Relaxed structures: Sr2ZrTiO6

One point defect at a time was put into Sr2ZrTiO6: O vacancy (6-fold site); Sr vacancy. The perfect cell has 30 atoms. Its lattice was held, and the atoms relaxed.

A neutral O vacancy (6-fold site) in Sr2ZrTiO6 (I4/m), 30-atom cell, spin-polarized, relaxed in PBEsol (VASP):
29
Lattice="0 5.6185 0 5.6185 0 0 -2.8092 -2.8092 -12.1268" pbc="T T T"
Zr 0 0 -12.094
O 2.809 2.809 -10.158
Sr 2.809 0 -10.102
Sr 0 2.809 -10.102
O 0 0 -10.033
Ti 0 0 -8.057
Zr 2.809 2.809 -8.139
O -1.146 -1.6 -8.048
O 1.6 -1.146 -8.048
O -1.6 1.146 -8.048
O 1.146 1.6 -8.048
O 0 0 -6.117
Sr 2.809 0 -6.072
Sr 0 2.809 -6.072
Zr 0 0 -4.066
O 1.688 1.225 -4.087
O 4.394 1.688 -4.087
O 1.225 3.931 -4.087
O 3.931 4.394 -4.087
Ti 2.809 2.809 -3.977
O 2.809 2.809 -2.062
O 0 0 -1.984
Sr 2.809 0 -2.015
Sr 0 2.809 -2.015
Ti 0 0 -0.03
O 3.997 1.105 -0.001
O 1.105 1.622 -0.001
O 4.513 3.997 -0.001
O 1.622 4.513 -0.001

A neutral Sr vacancy in Sr2ZrTiO6 (I4/m), 30-atom cell, spin-polarized, relaxed in PBEsol (VASP):
{"group": "I-4", "cell": {"a": 5.618, "c": 24.254}, "sites": [["O", "4e", 0, 0, 0.0846], ["O", "4e", 0, 0, 0.2465], ["O", "4e", 0, 0, 0.4195], ["O", "8g", 0.1963, 0.7122, 0.5003], ["O", "8g", 0.2147, 0.7295, 0.1641], ["O", "8g", 0.2285, 0.744, 0.8397], ["Sr", "2c", 0, 0.5, 0.25], ["Sr", "4f", 0, 0.5, 0.0846], ["Sr", "4f", 0, 0.5, 0.5859], ["Ti", "2b", 0, 0, 0.5], ["Ti", "4e", 0, 0, 0.1689], ["Zr", "2a", 0, 0, 0], ["Zr", "4e", 0, 0, 0.3305]]}
